Tetragonal Cu2CoGeTe4 from first principles

This crystal was modelled from Cu2ZnGeTe4 (I-42m) by replacing Zn by Co.

We optimised the atoms and lattice with plane-wave r2SCAN in VASP, keeping the symmetry. For comparison we relaxed it with PBEsol (VASP) and the machine-learned potential PET-OMat-S.

Computing times, on virtual CPUs of a shared Intel Xeon server
Method | k-points | One run
r2SCAN (VASP) | 9×9×9 | not given
r2SCAN (GPAW) | 9×9×9 | 13 min on 8 CPUs
PBEsol (VASP) | 9×9×9 | not given
HSE06 (VASP) | 8×8×8 | not given
PET-OMat-S | n/a | under 1 s on 1 CPU
One run is the wall time to compute the 8-atom cell from scratch, at fixed geometry with those k-points, plus any analysis of its bands, orbitals and charges, which differs between methods. HSE06 (VASP) takes its exact exchange from every second k-point along each axis.

r2SCAN tends to overstate a metal's moments. The density of states is a broadened average over interpolated bands, and can be 20% or more from the value at the Fermi level itself. Bulk Cu2CoGeTe4 was computed with parallel spins. At its relaxed geometry under PBEsol, one antiparallel start ends about 15 meV per magnetic atom lower, so the moment, gap and stability given are not the ground state's. That test may not hold for r2SCAN, which finds much larger moments.

The crystal is tetragonal (I-42m). Its primitive cell in POSCAR format:
Cu2CoGeTe4
1.0
-2.9863 2.9863 5.9438
2.9863 -2.9863 5.9438
2.9863 2.9863 -5.9438
Cu Co Ge Te
2 1 1 4
Direct
0.25 0.75 0.5
0.75 0.25 0.5
0 0 0
0.5 0.5 0
0.1135 0.6262 0
0.3738 0.3738 0.4873
0.6262 0.1135 0
0.8865 0.8865 0.5127

Property | r2SCAN | PBEsol | PET-OMat-S
Formation energy (eV/atom) | −0.113 | 0.004 | −0.044
Spin moment per atom (μB) | 0.34 | 0.20 | n/a
Volume per atom (Å³) | 26.50 | 25.23 | 26.66
Bulk modulus (GPa) | n/a | n/a | 37
Density of states at E_F (states/eV per atom) | 0.22 | 0.66 | n/a

It has no band gap in r2SCAN, and the states at the Fermi level are mainly Co d and Te p. Local-orbital PBEsol in the program SIESTA disagrees on the formation energy, giving 0.144 eV/atom. r2SCAN-L in the program VASP has no result, as it failed a test of convergence.

At 0 K, PET-OMat-S finds no imaginary vibration in a supercell of 64 atoms.